Crystal record: Zr2SSe3 (C2)

This crystal was built from Ge2SSe3 (C2; itself made from GeSe2 by substitution) by replacing Ge by Sn, then replacing Sn by Zr.

VASP relaxed the cell in PBEsol, with PBE PAW potentials (S, Se, Zr_sv), a 450 eV cutoff, Gaussian smearing of 0.02 eV. That geometry also served for the hybrid HSE06@PBE (GPAW) and LAK (VASP). A copy was also relaxed with the machine-learned potential MACE-MPA-0.

Computing times, on virtual CPUs of a shared server
Method | k-points | One run
PBEsol (VASP) | 4×4×4 | not given
LAK (VASP) | 4×4×4 | not given
HSE06@PBE (GPAW) | 3×3×2 | 2.1 min on 8 CPUs
MACE-MPA-0 | n/a | under 1 s on 1 CPU
One run is the wall time to compute the 12-atom cell from scratch, at fixed geometry with those k-points, plus any analysis of its bands, orbitals and charges, which differs between methods.

The formation energy's elemental references include the S8 molecule.

The crystal is monoclinic (C2). Its primitive cell in fractional coordinates:
a, b, c = 6.835, 6.835, 8.22 Å; α, β, γ = 90.06°, 90.06°, 106.01°
S 0.1209 0.3688 0.0039
S 0.6312 0.8791 0.9961
Zr 0.0008 0.4967 0.2449
Zr 0.9959 0.0041 0
Zr 0.5033 0.9992 0.7551
Zr 0.5003 0.4997 0.5
Se 0.6168 0.3684 0.2402
Se 0.1168 0.3691 0.5065
Se 0.132 0.8805 0.2546
Se 0.1195 0.868 0.7454
Se 0.6309 0.8832 0.4935
Se 0.6316 0.3832 0.7598

Band gap (eV): PBEsol gives 1.39, HSE06@PBE gives 2.40, LAK gives 1.81
Formation energy (eV/atom): PBEsol gives −1.009, MACE-MPA-0 gives −1.074
Volume per atom (Å³): PBEsol gives 30.76, MACE-MPA-0 gives 35.14
Bulk modulus (GPa): MACE-MPA-0 gives 4
Harmonic-mean electron mass (m_e): PBEsol gives 0.980, LAK gives 0.966
Harmonic-mean hole mass (m_e): PBEsol gives 2.41, LAK gives 2.46

In PBEsol the gap is indirect; the valence edge is mainly Se p; the conduction edge is mainly Zr d.

At 0 K, MACE-MPA-0 finds no imaginary vibration at the zone centre.